Crystal record: Pb2Sn2S3Se (Pm)

The starting structure is that of PbS (Fm-3m), with 1/2 of the Pb replaced by Sn and 1/4 of the S replaced by Se in one ordered arrangement.

How was it computed?
Structure relaxed by PBEsol in the program VASP.

Computing times, on virtual CPUs of a shared server
Method | k-points | One run
PBEsol (VASP) | 4×6×4 | not given
HSE06 (PySCF) | 2×3×2 | 22 min on 1 CPU
One run is the wall time to compute the 8-atom cell from scratch, at fixed geometry with those k-points, plus any analysis of its bands, orbitals and charges, which differs between methods.

The formation energy's elemental references include the S8 molecule.

What does the calculation predict?
Formation energy (eV/atom): PBEsol gives −0.495
Volume per atom (Å³): PBEsol gives 25.33

Local-orbital PBE in the program CP2K disagrees on the volume per atom, giving 27.38 Å³. The machine-learned potential PET-MAD-S 1.6 has no result, as it relaxes the parent to another structure.

Where are the atoms?
data_Pb2Sn2S3Se
_symmetry_space_group_name_H-M 'Pm'
_symmetry_Int_Tables_number 6
_cell_length_a 7.192
_cell_length_b 4.151
_cell_length_c 7.202
_cell_angle_alpha 90
_cell_angle_beta 109.51
_cell_angle_gamma 90
loop_
_atom_site_label
_atom_site_fract_x
_atom_site_fract_y
_atom_site_fract_z
S1 0.7433 0 0.2467
S2 0.248 0.5 0.2392
S3 0.2495 0 0.7643
Se1 0.7534 0.5 0.7574
Sn1 0.0118 0 0.0026
Sn2 0.4964 0.5 0.0039
Pb1 0.0016 0.5 0.4947
Pb2 0.4961 0 0.4911